Relaxed structures: Al3As2Sb

In Al3As2Sb, one Al atom in 12 (site 4 of 6) was replaced by Be, Mg or Sn. All runs used one cell of 24 atoms, in which the atoms and the lattice relaxed.

Al3As2Sb (Pm), relaxed in r2SCAN (our DFT code):
{"group": "Pm", "cell": {"a": 7.165, "b": 4.133, "c": 10.108, "beta": 90.07}, "sites": [["Al", "1a", 0.3357, 0, 0.685], ["Al", "1a", 0.6807, 0, 0.3281], ["Al", "1a", 0.9836, 0, 0.9857], ["Al", "1b", 0.1502, 0.5, 0.3386], ["Al", "1b", 0.5169, 0.5, 0.0004], ["Al", "1b", 0.8311, 0.5, 0.6625], ["As", "1a", 0.6701, 0, 0.0828], ["As", "1a", 0.9944, 0, 0.7421], ["As", "1b", 0.5067, 0.5, 0.7567], ["As", "1b", 0.8276, 0.5, 0.4166], ["Sb", "1a", 0.3378, 0, 0.424], ["Sb", "1b", 0.1652, 0.5, 0.0777]]}

Al3As2Sb (Pm), relaxed in PBEsol (our DFT code):
{"group": "Pm", "cell": {"a": 7.153, "b": 4.128, "c": 10.088, "beta": 90.07}, "sites": [["Al", "1a", 0.3358, 0, 0.6854], ["Al", "1a", 0.6808, 0, 0.328], ["Al", "1a", 0.9836, 0, 0.9854], ["Al", "1b", 0.1503, 0.5, 0.3387], ["Al", "1b", 0.517, 0.5, 0.0007], ["Al", "1b", 0.831, 0.5, 0.6625], ["As", "1a", 0.6699, 0, 0.0829], ["As", "1a", 0.9944, 0, 0.7415], ["As", "1b", 0.5069, 0.5, 0.7567], ["As", "1b", 0.8271, 0.5, 0.4165], ["Sb", "1a", 0.3381, 0, 0.4242], ["Sb", "1b", 0.1652, 0.5, 0.0776]]}

Be substituting for Al (site 4 of 6) in Al3As2Sb (Pm), 1 in 12, relaxed in r2SCAN (our DFT code):
24
Lattice="-7.1892 4.0199 -0.0294 7.1892 4.0199 0.0294 -0.0416 -4.0199 -10.1177" pbc="T T T"
Al 3.416 2.01 -10.077
Al 3.417 -2.01 -10.038
Al 0.127 -0.002 -9.871
Al 0.127 4.022 -9.871
As -3.788 2.01 -7.621
As 3.508 2.01 -7.631
As 0.048 -0.099 -7.448
As 0.048 4.119 -7.448
Al -2.418 0.032 -6.988
Al 4.772 -0.032 -6.959
Be -5.997 2.01 -6.739
Al 1.158 2.01 -6.738
As -5.963 2.01 -4.402
Sb -2.478 -0.011 -4.329
Sb -2.478 4.031 -4.329
As 1.23 2.01 -4.241
Al -1.049 2.01 -3.425
Al -1 6.03 -3.43
Al 2.251 -0.038 -3.325
Al 2.251 4.058 -3.325
As -4.836 4.022 -0.876
Sb -1.215 2.01 -0.805
As 2.353 4.018 -0.846
Sb -1.214 6.03 -0.798

Be substituting for Al (site 4 of 6) in Al3As2Sb (Pm), 1 in 12, relaxed in PBEsol (our DFT code):
24
Lattice="-7.1737 4.0035 -0.0318 7.1737 4.0035 0.0318 -0.0449 -4.0035 -10.0992" pbc="T T T"
Al 3.407 2.002 -10.057
Al 3.406 -2.002 -10.017
Al 0.125 -0.003 -9.843
Al 0.125 4.007 -9.843
As -3.801 2.002 -7.601
As 3.496 2.002 -7.614
As 0.051 -0.114 -7.418
As 0.051 4.118 -7.418
Al -2.412 0.035 -6.982
Al 4.761 -0.035 -6.95
Be -5.983 2.002 -6.729
Al 1.15 2.002 -6.729
As -5.948 2.002 -4.423
Sb -2.478 -0.016 -4.326
Sb -2.478 4.02 -4.326
As 1.229 2.002 -4.24
Al -1.048 2.002 -3.421
Al -0.99 6.005 -3.42
Al 2.241 -0.042 -3.32
Al 2.241 4.045 -3.32
As -4.828 4.006 -0.881
Sb -1.211 2.002 -0.803
As 2.346 4.001 -0.85
Sb -1.211 6.005 -0.79

Be substituting for Al (site 4 of 6) in Al3As2Sb (Pm), 1 in 12, relaxed in HSE06 (VASP):
24
Lattice="-7.1581 4.0281 -0.0195 7.1581 4.0281 0.0195 -0.0275 -4.0281 -10.1133" pbc="T T T"
Al 3.411 2.014 -10.075
Al 3.412 -2.014 -10.037
Al 0.136 -0.003 -9.863
Al 0.136 4.031 -9.863
As -3.766 2.014 -7.611
As 3.505 2.014 -7.632
As 0.063 -0.103 -7.441
As 0.063 4.131 -7.441
Al -2.4 0.033 -6.98
Al 4.758 -0.033 -6.961
Be -5.962 2.014 -6.727
Al 1.16 2.014 -6.739
As -5.924 2.014 -4.401
Sb -2.456 -0.013 -4.323
Sb -2.456 4.041 -4.323
As 1.236 2.014 -4.245
Al -1.042 2.014 -3.421
Al -0.99 6.042 -3.424
Al 2.244 -0.038 -3.327
Al 2.244 4.066 -3.327
As -4.815 4.03 -0.871
As 2.343 4.026 -0.852
Sb -1.208 2.014 -0.808
Sb -1.207 6.042 -0.8

Mg substituting for Al (site 4 of 6) in Al3As2Sb (Pm), 1 in 12, relaxed in r2SCAN (our DFT code):
24
Lattice="-7.2675 4.0687 -0.0289 7.2675 4.0687 0.0289 -0.0408 -4.0687 -10.227" pbc="T T T"
Al 3.482 -2.034 -10.16
Al 3.464 2.034 -10.18
Al 0.105 0.029 -10.043
Al 0.105 4.04 -10.043
As -3.671 2.034 -7.774
As 3.547 2.034 -7.713
As -0.045 0.047 -7.626
As -0.045 4.021 -7.626
Al -2.451 0.037 -7.07
Al 4.817 -0.037 -7.041
Mg -6.053 2.034 -6.78
Al 1.169 2.034 -6.811
Sb -2.5 -0.002 -4.387
Sb -2.5 4.071 -4.387
As 1.243 2.034 -4.275
As -6.008 2.034 -4.188
Al -1.064 2.034 -3.466
Al -1.049 6.103 -3.473
Al 2.307 -0.003 -3.299
Al 2.307 4.071 -3.299
Sb -1.253 6.103 -0.864
Sb -1.225 2.034 -0.821
As -4.873 4.082 -0.841
As 2.394 4.056 -0.813

Mg substituting for Al (site 4 of 6) in Al3As2Sb (Pm), 1 in 12, relaxed in PBEsol (our DFT code):
24
Lattice="-7.2596 4.0563 -0.0308 7.2596 4.0563 0.0308 -0.0435 -4.0563 -10.2104" pbc="T T T"
Al 3.46 2.028 -10.163
Al 3.477 -2.028 -10.14
Al 0.1 0.031 -10.027
Al 0.1 4.025 -10.027
As -3.677 2.028 -7.757
As 3.537 2.028 -7.697
As -0.048 0.043 -7.609
As -0.048 4.014 -7.609
Al -2.451 0.036 -7.062
Al 4.809 -0.036 -7.031
Mg -6.049 2.028 -6.764
Al 1.166 2.028 -6.801
Sb -2.501 -0.003 -4.385
Sb -2.501 4.059 -4.385
As 1.245 2.028 -4.273
As -5.995 2.028 -4.183
Al -1.063 2.028 -3.462
Al -1.048 6.084 -3.471
Al 2.307 0.002 -3.289
Al 2.307 4.055 -3.289
Sb -1.256 6.084 -0.867
Sb -1.224 2.028 -0.82
As 2.392 4.042 -0.811
As -4.867 4.07 -0.842

Mg substituting for Al (site 4 of 6) in Al3As2Sb (Pm), 1 in 12, relaxed in HSE06 (our DFT code):
24
Lattice="-7.2458 4.0803 -0.0133 7.2458 4.0803 0.0133 -0.0187 -4.0803 -10.2353" pbc="T T T"
Al 3.495 -2.04 -10.171
Al 3.476 2.04 -10.192
Al 0.123 0.03 -10.051
Al 0.123 4.051 -10.051
As -3.641 2.04 -7.769
As 3.554 2.04 -7.723
As -0.025 0.048 -7.635
As -0.025 4.033 -7.635
Al -2.427 0.035 -7.062
Al 4.818 -0.035 -7.049
Mg -6.022 2.04 -6.772
Al 1.178 2.04 -6.823
Sb -2.481 -0.001 -4.381
Sb -2.481 4.082 -4.381
As 1.251 2.04 -4.285
As -5.98 2.04 -4.181
Al -1.058 2.04 -3.467
Al -1.044 6.12 -3.473
Al 2.308 -0.002 -3.308
Al 2.308 4.082 -3.308
Sb -1.251 6.12 -0.873
Sb -1.222 2.04 -0.828
As -4.857 4.093 -0.834
As 2.389 4.067 -0.821

Sn substituting for Al (site 4 of 6) in Al3As2Sb (Pm), 1 in 12, relaxed in r2SCAN (our DFT code):
24
Lattice="-7.2053 4.1875 0.0104 7.2053 4.1875 -0.0104 0.0146 -4.1875 -10.1854" pbc="T T T"
Al 3.507 2.094 -10.184
Al 0.119 0.036 -10.089
Al 0.119 4.151 -10.089
As -3.534 2.094 -7.752
As 3.595 2.094 -7.704
As -0.018 0.192 -7.633
As -0.018 3.995 -7.633
Al -2.413 0.018 -6.975
Al 4.792 -0.018 -6.986
Sn 1.158 -2.094 -6.763
Al 1.267 2.094 -6.728
Sb -2.42 0.018 -4.325
Sb -2.42 4.17 -4.325
As 1.264 2.094 -4.224
As -5.957 2.094 -4.045
Al -1.119 6.281 -3.465
Al -1.067 2.094 -3.436
Al 2.328 0.016 -3.305
Al 2.328 4.172 -3.305
Sb -1.175 2.094 -0.776
As -4.815 4.188 -0.807
As 2.391 4.187 -0.818
Sb -1.22 6.281 -0.841
Al 3.482 2.094 -0.018

Sn substituting for Al (site 4 of 6) in Al3As2Sb (Pm), 1 in 12, relaxed in PBEsol (our DFT code):
24
Lattice="-7.2186 4.1587 0.0076 7.2186 4.1587 -0.0076 0.0108 -4.1587 -10.14" pbc="T T T"
Al -7.094 -0.013 -10.029
Al 0.124 0.013 -10.036
As -3.486 2.079 -7.728
As 3.568 2.079 -7.678
As -0.016 0.128 -7.577
As -0.016 4.03 -7.577
Al 4.801 0.019 -6.951
Al -2.418 -0.019 -6.944
Sn -5.973 2.079 -6.715
Al 1.254 2.079 -6.701
Sb -2.447 0.018 -4.303
Sb -2.447 4.14 -4.303
As 1.245 2.079 -4.211
As -5.991 2.079 -4.043
Al -1.083 2.079 -3.425
Al -1.14 6.238 -3.443
Al 2.32 0.023 -3.297
Al 2.32 4.136 -3.297
Sb -1.195 2.079 -0.777
As -4.827 4.162 -0.812
As 2.392 4.156 -0.82
Sb -1.202 6.238 -0.814
Al 3.5 2.079 -0.034
Al 3.49 6.238 -0.011

Sn substituting for Al (site 4 of 6) in Al3As2Sb (Pm), 1 in 12, relaxed in HSE06 (VASP):
24
Lattice="-7.2107 4.1789 -0.0028 7.2107 4.1789 0.0028 -0.004 -4.1789 -10.1681" pbc="T T T"
Al 3.49 2.089 -10.156
Al 0.096 0.041 -10.069
Al 0.096 4.138 -10.069
As -3.537 2.089 -7.736
As 3.574 2.089 -7.677
As -0.044 0.193 -7.615
As -0.044 3.986 -7.615
Al -2.431 0.016 -6.962
Al 4.78 -0.016 -6.959
Sn 1.154 -2.089 -6.775
Al 1.242 2.089 -6.712
Sb -2.428 0.015 -4.317
Sb -2.428 4.164 -4.317
As 1.254 2.089 -4.211
As -5.951 2.089 -4.078
Al -1.11 6.268 -3.475
Al -1.077 2.089 -3.427
Al 2.325 0.017 -3.295
Al 2.325 4.162 -3.295
Sb -1.218 6.268 -0.857
Sb -1.177 2.089 -0.77
As -4.822 4.179 -0.812
As 2.389 4.178 -0.809
Al 3.492 2.089 -0.01
